Crystal record: TbFeCu4Sn (Pnma)

The starting structure is that of NdCu5Sn (Pnma), with Nd replaced by Tb, and the Cu on one of its sites replaced by Fe.

VASP relaxed the atoms and the lattice in PBE, with PBE PAW potentials (Fe_pv, Cu, Sn_d, Tb_3), a 520 eV cutoff, Gaussian smearing of 0.1 eV and 3×5×3 k-points along the computed cell's own vectors. The spins are collinear and spin–orbit coupling is left out, so no moment has an orbital part. An atom's moment is the part within a sphere round it, so the atoms' moments needn't add up to the cell's. In a test, such moments on V to Ni lay typically 0.2 to 0.4 μB from measured ordered moments. In a test, a search of spin orders like the one below ended with antiparallel spins for three in four known antiferromagnets, and with parallel ones for seven in eight ferromagnets.

Computing times, on virtual CPUs of a shared Intel Xeon server
Method | k-points | Work | Runs | Total CPU time
PBE (VASP) | 3×5×3 | 1 cell of 28 atoms, relaxed | 8 | 10 h
A total includes any relaxation, mostly from another method's geometry, and further runs for band edges, spin states, other properties or references, whose cells and meshes can differ.

The 4f electrons of Tb are frozen in the core, as in Tb³⁺, so no computed moment includes theirs. By Hund's rules the free ion has 9 μB, from spin and orbit together, and a crystal's field can lower that. The PBE formation energy is against the pure elements, each relaxed by the same method, and has no fitted corrections. In a test on known compounds, such values lay typically 0.05 eV per atom from measured enthalpies, and over 0.18 in one case of ten. It doesn't show whether the crystal is stable against other compounds.

Property | Method and value
Net spin moment of the 28-atom cell, without the 4f electrons of Tb | PBE gives 0.00 μB
Formation energy | PBE gives −0.152 eV/atom
Volume | PBE gives 15.84 Å³ per atom

In PBE the state given has antiparallel spins that cancel, and no gap or one of under 0.1 eV. Its spins started with sizes of 3 μB on Fe. The crystal was first relaxed from a start with parallel spins, and two other patterns of signs were then tried at that geometry. The lower lay 8 meV per atom of Fe below the first state, so it was relaxed in its turn and is the one given. The first had parallel spins, with a net moment of 10.56 μB for this cell. So small a difference leaves the true order open. The relaxation kept the symmetry of the atoms and their starting spins. Any distortions of under 0.02 Å were then averaged out.

The crystal is orthorhombic (Pnma). Its 28-atom cell in fractional coordinates:
a, b, c = 8.202, 5.151, 10.5 Å; α, β, γ = 90°, 90°, 90°
Fe 0.3278 0.25 0.2536
Fe 0.6722 0.75 0.7464
Fe 0.1722 0.75 0.7536
Fe 0.8278 0.25 0.2464
Cu 0.0723 0.0005 0.3134
Cu 0.9277 0.9995 0.6866
Cu 0.4277 0.9995 0.8134
Cu 0.9277 0.5005 0.6866
Cu 0.5723 0.0005 0.1866
Cu 0.0723 0.4995 0.3134
Cu 0.5723 0.4995 0.1866
Cu 0.4277 0.5005 0.8134
Cu 0.4106 0.25 0.0222
Cu 0.5894 0.75 0.9778
Cu 0.0894 0.75 0.5222
Cu 0.9106 0.25 0.4778
Cu 0.0762 0.25 0.1045
Cu 0.9238 0.75 0.8955
Cu 0.4238 0.75 0.6045
Cu 0.5762 0.25 0.3955
Sn 0.1409 0.25 0.8563
Sn 0.8591 0.75 0.1437
Sn 0.3591 0.75 0.3563
Sn 0.6409 0.25 0.6437
Tb 0.2543 0.25 0.5551
Tb 0.7457 0.75 0.4449
Tb 0.2457 0.75 0.0551
Tb 0.7543 0.25 0.9449

Spin moments in μB, without the 4f electrons of Tb, in the same order of atoms:
PBE: 2.58 −2.58 −2.58 2.58 0.05 −0.05 −0.05 −0.05 0.05 0.05 0.05 −0.05 0.02 −0.02 −0.02 0.02 0.03 −0.03 −0.03 0.03 0.02 −0.02 −0.02 0.02 0.00 0.00 0.00 0.00